Computed properties of RbAl3C5 (Amm2)

This crystal was built from CsB3C5 (Amm2; itself made from CsC8 by substitution) by replacing Cs by Rb, then replacing B by Al.

Method
VASP relaxed the cell in PBEsol, with PBE PAW potentials (C, Al, Rb_sv), a 520 eV cutoff, Gaussian smearing of 0.1 eV.

Computing times, on virtual CPUs of a shared server
Method | k-points | One run
PBEsol (VASP) | 5×7×7 | 3.1 min on 1 CPU
One run is the wall time to compute the 9-atom cell from scratch, at fixed geometry with those k-points, plus any analysis of its bands, orbitals and charges, which differs between methods.

An atom moved by 0.8 Å as the cell relaxed, so its bonds may not be those that it was built with. The cell's proportions changed by 29% as it relaxed. A machine-learned potential finds that this structure, once disturbed, distorts and gains at least 185 meV per atom. The density of states is a broadened average over interpolated bands, and can be 20% or more from the value at the Fermi level itself. The formation energy's elemental references include diamond-cubic C.

Structure
The crystal is orthorhombic (Amm2). Its primitive cell in POSCAR format:
RbAl3C5
1.0
6.0293 0 0
0 -2.5138 -6.2776
0 2.5138 -6.2776
Al C Rb
3 5 1
Direct
0 0.1768 0.6882
0 0.6882 0.1768
0 0.2798 0.2798
0 0.7794 0.7794
0 0.3513 0.8373
0 0.8373 0.3513
0 0.1338 0.1338
0 0.6603 0.6603
0.5 0.0932 0.0932

Properties
Property | PBEsol
Formation energy (eV/atom) | 0.757
Volume per atom (Å³) | 21.14
Density of states at E_F (states/eV per atom) | 0.25

It has no band gap in PBEsol, and the states at the Fermi level are mainly C p and Al p. The machine-learned potential MACE-MPA-0 has no result, as it relaxes the parent to another structure.

Stability
In PBEsol it is unstable against its elements.